Crystal record: PtIr2Al (P4/mmm)

PtIr2Al was modelled from RuIr2Al (P4/mmm; itself made from IrAl by substitution) by replacing Ru by Pt.

How was it computed?
VASP relaxed the cell in PBEsol, with PBE PAW potentials (Al, Ir, Pt), a 450 eV cutoff, Gaussian smearing of 0.1 eV. A copy was also relaxed with the machine-learned potential PET-OMat-S.

Computing times, on virtual CPUs of a shared server
Method | k-points | One run
PBEsol (VASP) | 14×14×6 | 36 s on 1 CPU
r2SCAN (VASP) | 14×14×6 | 2.8 min on 1 CPU
PET-OMat-S | n/a | under 1 s on 1 CPU
One run is the wall time to compute the 4-atom cell from scratch, at fixed geometry with those k-points, plus any analysis of its bands, orbitals and charges, which differs between methods.

The plasma energy is the unscreened one, from the bands' slopes on the Fermi surface, which was sampled on a fine grid of its own, and not on the k-mesh. It is not the plasmon's energy, which is shifted by transitions between bands. Among metals that have been measured, Drude fits to optical data mostly come within 10% of such values for simple and noble metals. They are up to about 40% lower for transition metals and their compounds, and lower still for strongly correlated ones. The mean over directions is a root mean square. Spin-orbit coupling can matter with Ir and Pt: in tests on metals with 5d elements, it lowered the plasma energy by 5% typically and 17% at most. The product ρλ of resistivity and mean free path follows from the Fermi surface alone, which was sampled on a fine grid of its own, and not on the k-mesh. It assumes one mean free path λ for all electrons, and gives neither ρ nor λ by itself. The smaller it is, the less resistivity a thin film's or wire's surfaces add. As a guide to real films it is rough: among metals that have been measured, fits to resistivity against thickness match it for some, and are larger for most, at times tenfold. The mean over directions is a harmonic one, and can be far from the value in any one direction: here the values in the basal plane and along c differ by a factor of up to 1.6. Spin-orbit coupling can matter with Ir and Pt: in tests on W and Pt, it raised ρλ by 10 to 25%.

Where are the atoms?
The crystal is tetragonal, P4/mmm (No. 123), with a = 2.765 Å, c = 7.379 Å. Its sites are Al 1a (0, 0, 0); Pt 1b (0, 0, 1/2); Ir 2h (1/2, 1/2, 0.234).

What does the calculation predict?
Method | Formation energy (eV/atom) | Volume per atom (Å³) | Drude plasma energy (mean over directions), in eV | Resistivity times mean free path, ρλ (mean over directions), in 10⁻¹⁶ Ω m²
PBEsol | −0.311 | 14.10 | 7.04 | 5.23
PET-OMat-S | −0.340 | 14.52 | n/a | n/a

It has no band gap in PBEsol, and the states at the Fermi level are mainly Ir d and Pt d.

What is known of its stability?
At 0 K, PBEsol finds no imaginary vibration at the zone centre, though PET-OMat-S finds a vibration that is very soft or unstable.